Relaxed structures: W2MoReS8

A uniaxial stress strained W2MoReS8 along [100]. Positive strain is tensile. Indices refer to the conventional cell of the ordered crystal (Pmm2). On the hexagonal axes of the simpler crystal in which Mo and Re aren't told apart, [100] is of the type <11-20>. The atoms and the rest of the lattice relaxed, so that the only stress is the imposed one.

W2MoReS8 (Pmm2), -0.75% uniaxial strain along [100], relaxed in PBE+D3(BJ):
{"group": "Pmm2", "cell": {"a": 3.115, "b": 12.133, "c": 5.469}, "sites": [["Mo", "1d", 0.5, 0.5, 0.3141], ["Re", "1b", 0, 0.5, 0.8534], ["S", "2g", 0, 0.1305, 0.8338], ["S", "2g", 0, 0.3652, 0.1668], ["S", "2h", 0.5, 0.1304, 0.3341], ["S", "2h", 0.5, 0.3754, 0.6652], ["W", "1a", 0, 0, 0.1662], ["W", "1c", 0.5, 0, 0.6666]]}

W2MoReS8 (Pmm2), +0.75% uniaxial strain along [100], relaxed in PBE+D3(BJ):
{"group": "Pmm2", "cell": {"a": 3.162, "b": 12.087, "c": 5.453}, "sites": [["Mo", "1d", 0.5, 0.5, 0.3155], ["Re", "1b", 0, 0.5, 0.8526], ["S", "2g", 0, 0.1304, 0.8322], ["S", "2g", 0, 0.3659, 0.1684], ["S", "2h", 0.5, 0.1303, 0.3324], ["S", "2h", 0.5, 0.3755, 0.6671], ["W", "1a", 0, 0, 0.1657], ["W", "1c", 0.5, 0, 0.6661]]}

W2MoReS8 (Pmm2), +1.5% uniaxial strain along [100], relaxed in PBE+D3(BJ):
{"group": "Pmm2", "cell": {"a": 3.186, "b": 12.066, "c": 5.444}, "sites": [["Mo", "1d", 0.5, 0.5, 0.3164], ["Re", "1b", 0, 0.5, 0.852], ["S", "2g", 0, 0.1304, 0.8313], ["S", "2g", 0, 0.3663, 0.1691], ["S", "2h", 0.5, 0.1303, 0.3316], ["S", "2h", 0.5, 0.3756, 0.6681], ["W", "1a", 0, 0, 0.1654], ["W", "1c", 0.5, 0, 0.6658]]}

W2MoReS8 (Pmm2), +1.5% uniaxial strain along [100], other dimensions held, relaxed in PBE+D3(BJ):
{"group": "Pmm2", "cell": {"a": 3.186, "b": 12.11, "c": 5.461}, "sites": [["Mo", "1d", 0.5, 0.5, 0.3162], ["Re", "1b", 0, 0.5, 0.8521], ["S", "2g", 0, 0.1298, 0.8316], ["S", "2g", 0, 0.3669, 0.1688], ["S", "2h", 0.5, 0.1297, 0.3318], ["S", "2h", 0.5, 0.3763, 0.6679], ["W", "1a", 0, 0, 0.1655], ["W", "1c", 0.5, 0, 0.6659]]}
